Crystal record: Mg2Sc2Pd3Pt9 (Fmm2)

Mg2Sc2Pd3Pt9 was modelled from MgScPd6 (P4/mmm) by replacing 75% of the Pd by Pt in an ordered pattern, then rearranging the Pt and Pd atoms into a pattern of space group Fmm2.

The geometry is from r2SCAN (our DFT code, 500 eV cutoff) under symmetry constraints. Single-point runs followed with the hybrid HSE06 (our DFT code). Values from the machine-learned potential PET-OMAD-S follow a separate relaxation.

Computing times, on virtual CPUs of a shared AMD EPYC server
Method | k-points | One run
r2SCAN (our DFT code) | 6×6×6 | 3 min on 2 CPUs
r2SCAN (VASP) | 6×6×6 | not given
r2SCAN+SOC (our DFT code) | 6×6×6 | 3.4 min on 6 CPUs
HSE06 (our DFT code) | 6×6×6 | 2.5 min on 16 CPUs
PET-OMAD-S | n/a | under 1 s on 1 CPU
One run is the wall time to compute the 16-atom cell from scratch, at fixed geometry with those k-points, plus any analysis of its bands, orbitals and charges, which differs between methods.

HSE06 tends to make a metal's bands too wide and its moments too large, so a GGA is often nearer to measurement. The density of states is a broadened average over interpolated bands, and can be 20% or more from the value at the Fermi level itself. The k-mesh alone can make changes of about 3% in the density of states, so its trend here is hardly resolved.

The crystal is orthorhombic, Fmm2 (No. 42), with a = 7.893 Å, b = 7.951 Å, c = 15.750 Å. Its sites are Mg 8d (0.249, 0, 0.5000); Sc 8d (0.250, 0, 0.2500); Pt 8c (0, 0.249, 0.2502), 8c (0, 0.252, 0.4997), 8b (1/4, 1/4, 0.1243), 8b (1/4, 1/4, 0.3760), 4a (0, 0, 0.1234); Pd 4a (0, 0, 0.6233), 4a (0, 0, 0.8751), 4a (0, 0, 0.3779).

Property | Method and value
Formation energy (eV/atom) | r2SCAN gives −0.833, PET-OMAD-S gives −0.787
Volume per atom (Å³) | r2SCAN gives 15.45, PET-OMAD-S gives 15.14
Bulk modulus (GPa) | PET-OMAD-S gives 198
Density of states within 0.4 eV of E_F (states/eV per atom) | r2SCAN gives 0.74, HSE06 gives 0.63

It has no band gap in r2SCAN. It has none in HSE06 either.

At 0 K, PET-OMAD-S finds no imaginary vibration in a supercell of 64 atoms.